Computed properties of In2Al3GaP4As2 (C2)

This crystal was derived from InAl2P2Sb (Imm2; itself made from AlP by substitution) by replacing Sb by As, then replacing 25% of the Al by Ga in an ordered pattern.

The geometry is from HSE06 (420 eV cutoff) under symmetry constraints. Values from r2SCAN and r2SCAN+SOC follow a separate relaxation.

Computing times, on virtual CPUs of a shared AMD EPYC server
Method | k-points | One run
HSE06 | 3×3×3 | 1.9 min on 1 CPU
r2SCAN | 5×5×5 | 2.2 min on 1 CPU
r2SCAN+SOC | 5×5×5 | 3.4 min on 2 CPUs
One run is the wall time to compute the 12-atom cell from scratch, at fixed geometry with those k-points, plus any analysis of its bands, orbitals and charges, which differs between methods. Semilocal runs correct the energies, forces and stresses of HSE06 for a coarse k-mesh, and a single run's time leaves them out.

The formation energy's elemental references include orthorhombic P. The HSE06 k-mesh is coarse, which can put its gap about 0.05 eV off.

Band gap (eV): HSE06 gives 2.04, r2SCAN gives 1.72, r2SCAN+SOC gives 1.69
Formation energy (eV/atom): HSE06 gives −0.525, r2SCAN gives −0.543, r2SCAN+SOC gives −0.544
Volume per atom (Å³): HSE06 gives 22.91, r2SCAN gives 22.89, r2SCAN+SOC gives 22.89
Bulk modulus (GPa): HSE06 gives 78, r2SCAN gives 77

In HSE06 the gap is direct in this ordered cell. The machine-learned potential PET-OMAD-S disagrees on the formation energy, giving −0.372 eV/atom. PBEsol in a DFT program disagrees on the formation energy, giving −0.377 eV/atom.

At 0 K, PBEsol in a DFT program finds no imaginary vibration at the zone centre. Its HSE06 energy of mixing from InAl2P2As and InGa2P2As in the Imm2 structure is +3 meV/atom.

data_In2Al3GaP4As2
_symmetry_space_group_name_H-M 'C2'
_symmetry_Int_Tables_number 5
_cell_length_a 5.671
_cell_length_b 17.092
_cell_length_c 5.671
_cell_angle_alpha 90
_cell_angle_beta 90.28
_cell_angle_gamma 90
loop_
_atom_site_label
_atom_site_fract_x
_atom_site_fract_y
_atom_site_fract_z
Ga1 0 0.9959 0
Al1 0 0.4959 0.5
Al2 0 0.8409 0.5
Al3 0 0.3409 0
P1 0.2504 0.0726 0.2503
P2 0.2497 0.4185 0.2503
In1 0 0.6628 0
In2 0 0.1627 0.5
As1 0.2499 0.2593 0.7499